Ba2Ni2Al (Fdd2)

The starting structure is that of Sr2Pd2Al (Fdd2), with Pd replaced by Ni, and Sr replaced by Ba.

Method
VASP relaxed the atoms and the lattice in PBE, with PBE PAW potentials (Al, Ni_pv, Ba_sv_GW), a 520 eV cutoff, Gaussian smearing of 0.1 eV and 5×5×5 k-points along the computed cell's own vectors. The spins are collinear and spin–orbit coupling is left out, so no moment has an orbital part. An atom's moment is the part within a sphere round it, so the atoms' moments needn't add up to the cell's.

Computing times, on virtual CPUs of a shared server
Method | k-points | Work | Runs | Total CPU time
PBE (VASP) | 5×5×5 | 1 cell of 10 atoms, relaxed | 21 | 9.3 h
A total includes any relaxation, mostly from another method's geometry, and further runs for band edges, spin states, other properties or references, whose cells and meshes can differ.

A machine-learned potential finds that the relaxed structure, once disturbed, distorts and gains about 28 meV per atom or more. The PBE formation energy is against the pure elements, each relaxed by the same method, and has no fitted corrections. In a test on known compounds, such values lay typically 0.05 eV per atom from measured enthalpies, and over 0.18 in one case of ten. It doesn't show whether the crystal is stable against other compounds.

Structure
The crystal is orthorhombic, Fdd2 (No. 43), with a = 10.544 Å, b = 15.368 Å, c = 6.167 Å. These and the sites are of the conventional cell, and the computed one has 10 atoms.

Element | Site | Position | Spin moment in PBE (μB)
Al | 8a | 0, 0, 0.0126 | 0.00
Ni | 16b | 0.0946, 0.1289, 0.2122 | 0.00
Ba | 16b | 0.0802, 0.2008, 0.7282 | 0.00

Results
Property | Method and value
Net spin moment of the 10-atom cell | PBE gives 0.00 μB
Formation energy | PBE gives −0.100 eV/atom
Volume | PBE gives 24.98 Å³ per atom

In PBE the state given has no atom with a moment of 0.1 μB or more, and no gap or one of under 0.1 eV. Its spins started with sizes of 1.5 μB on Ni. The crystal was first relaxed from a start with parallel spins, and two other patterns of signs were then tried at that geometry. Both ended with much the same moments as the first. An order that wasn't tried may lie lower. The relaxation kept the symmetry of the atoms and their starting spins. Any distortions of under 0.02 Å were then averaged out.